Computed properties of ZrNbRh6 (P-6m2)

ZrNbRh6 was modelled from TiNbRh6 (P-6m2) by replacing Ti by Zr.

The geometry is from r2SCAN (our DFT code, 500 eV cutoff) under symmetry constraints. Values from the hybrid HSE06 (our DFT code) and PBEsol (our DFT code) follow a separate relaxation.

Computing times, on virtual CPUs of a shared AMD EPYC server
Method | k-points | One run
r2SCAN (our DFT code) | 9×9×9 | 98 s on 1 CPU
PBEsol (our DFT code) | 9×9×9 | 60 s on 1 CPU
TM (VASP) | 9×9×9 | not given
r2SCAN+SOC (our DFT code) | 9×9×9 | 2.9 min on 2 CPUs
HSE06 (our DFT code) | 7×7×7 | 44 s on 8 CPUs
HISS (our DFT code) | 7×7×7 | 46 s on 8 CPUs
One run is the wall time to compute the 8-atom cell from scratch, at fixed geometry with those k-points, plus any analysis of its bands, orbitals and charges, which differs between methods.

The resistivity is only the part that phonons cause in a perfect, ordered crystal, by the Boltzmann equation with harmonic phonons and no thermal expansion. In tests, half of 74 compounds measured 1.1 to 2 times r2SCAN's value, or 1.2 to 2.1 times PBEsol's, in part from their defects. A quarter measured more, carbides often several times as much, and a few about a third less than was computed. The mean over directions is the inverse of the mean conductivity, and is near a polycrystal's value. HSE06 tends to make a metal's bands too wide and its moments too large, so a GGA is often nearer to measurement. The density of states is a broadened average over interpolated bands, and can be 20% or more from the value at the Fermi level itself.

Hexagonal, P-6m2 (No. 187), with a = 5.555 Å, c = 4.443 Å
Zr 1e (2/3, 1/3, 0)
Nb 1b (0, 0, 1/2)
Rh 3j (0.1688, 0.3375, 0), 3k (0.0106, 0.5053, 1/2)

Property | Method and value
Formation energy (eV/atom) | r2SCAN gives −0.631, HSE06 gives −0.761, PBEsol gives −0.595
Volume per atom (Å³) | r2SCAN gives 14.84, HSE06 gives 14.60, PBEsol gives 14.57
Resistivity from phonons at 300 K (mean over directions), in μΩ cm | r2SCAN gives 18.5, PBEsol gives 16.1
Bulk modulus (GPa) | PBEsol gives 257
Density of states at E_F (states/eV per atom) | r2SCAN gives 0.81, HSE06 gives 0.60, PBEsol gives 0.82

It has no band gap in r2SCAN, and the states at the Fermi level are mainly Rh d. It has none in HSE06 or HISS either.

At 0 K, r2SCAN finds no imaginary vibration in a supercell of 96 atoms.